Computed properties of MoAuNi2Pd2 (Imm2)

MoAuNi2Pd2 was derived from MoPtNi4 (F-43m) by replacing Pt by Au, then making a 1 + 1 superlattice of Ni and Pd (001) planes.

We optimised the atoms and lattice with plane-wave PBEsol in our DFT code, keeping the symmetry. We then ran the hybrid HSE06 (our DFT code) on the result. For comparison we relaxed it with the machine-learned potential SevenNet-l3i5 and r2SCAN (VASP).

Computing times, on virtual CPUs of a shared AMD EPYC server
Method | k-points | One run
PBEsol (our DFT code) | 10×10×10 | 96 s on 1 CPU
rMS-RPBEl (VASP) | 10×10×10 | not given
r2SCAN (VASP) | 10×10×10 | not given
HSE06 (our DFT code) | 10×10×10 | 2.3 min on 12 CPUs
HISS (our DFT code) | 10×10×10 | 3.8 min on 12 CPUs
SevenNet-l3i5 | n/a | under 1 s on 1 CPU
One run is the wall time to compute the 6-atom cell from scratch, at fixed geometry with those k-points, plus any analysis of its bands, orbitals and charges, which differs between methods.

A machine-learned potential finds that this structure, once disturbed, distorts and gains at least 70 meV per atom. The properties listed below are for a state with no moment on Ni. HSE06 tends to make a metal's bands too wide and its moments too large, so a GGA is often nearer to measurement. The density of states is a broadened average over interpolated bands, and can be 20% or more from the value at the Fermi level itself.

Property | Method and value
Formation energy (eV/atom) | PBEsol gives 0.151, SevenNet-l3i5 gives 0.059, r2SCAN gives 0.199
Volume per atom (Å³) | PBEsol gives 13.80, SevenNet-l3i5 gives 14.29, r2SCAN gives 14.09
Density of states within 0.4 eV of E_F (states/eV per atom) | PBEsol gives 1.27, HSE06 gives 0.90, r2SCAN gives 1.21

It has no band gap in PBEsol, and the states at the Fermi level are mainly Mo d and Ni d. It has none in HSE06 or HISS either.

At 0 K, SevenNet-l3i5 finds it unstable, with imaginary vibration at the zone centre (down to 77i cm⁻¹). In PBEsol it is unstable against its elements.

The crystal is orthorhombic (Imm2). Its primitive cell in POSCAR format:
MoAuNi2Pd2
1.0
4.7748 0 0
0 5.1207 0
-2.3874 2.5604 3.3853
Pd Ni Mo Au
2 2 1 1
Direct
0.3769 0.3722 0.7539
0.3769 0.874 0.7539
0.8772 0.3711 0.2577
0.3806 0.3711 0.2577
0.983 0.017 0.9659
0.7554 0.7446 0.5108